PbVSe3 (P63/mmc)

PbVSe3 was modelled from BaVSe3 (P63/mmc) by replacing Ba by Pb.

How was it computed?
The geometry is from PBE (Quantum ESPRESSO, 40 Ry cutoff) under symmetry constraints. Values from the machine-learned potential PET-OMat-S follow a separate relaxation.

Computing times, on virtual CPUs of a shared server
Method | k-points | One run
PBE (Quantum ESPRESSO) | 6×6×6 | 6 min on 8 CPUs
PET-OMat-S | n/a | under 1 s on 1 CPU
One run is the wall time to compute the 10-atom cell from scratch, at fixed geometry with those k-points, plus any analysis of its bands, orbitals and charges, which differs between methods.

A machine-learned potential finds that this structure, once disturbed, distorts and gains at least 100 meV per atom. The density of states is a broadened average over interpolated bands, and can be 20% or more from the value at the Fermi level itself. The spins were started parallel, and another order may lie lower.

Where are the atoms?
Hexagonal, P63/mmc (No. 194), with a = 6.930 Å, c = 5.631 Å
V 2a (0, 0, 0)
Se 6h (0.1721, 0.3442, 1/4)
Pb 2d (2/3, 1/3, 1/4)

What does the calculation predict?
Property | PBE | PET-OMat-S
Formation energy (eV/atom) | −0.423 | −0.435
Spin moment per atom (μB) | 0.12 | n/a
Volume per atom (Å³) | 23.42 | 23.79
Density of states within 0.4 eV of E_F (states/eV per atom) | 0.72 | n/a

It has no band gap in PBE, and the states at the Fermi level are mainly V d and Se p. Local-orbital PBE in the program CP2K has no result, as it didn't converge within the allowed steps.

What is known of its stability?
At 0 K, PET-OMat-S finds it unstable, with imaginary vibration at the zone centre (down to 93i cm⁻¹).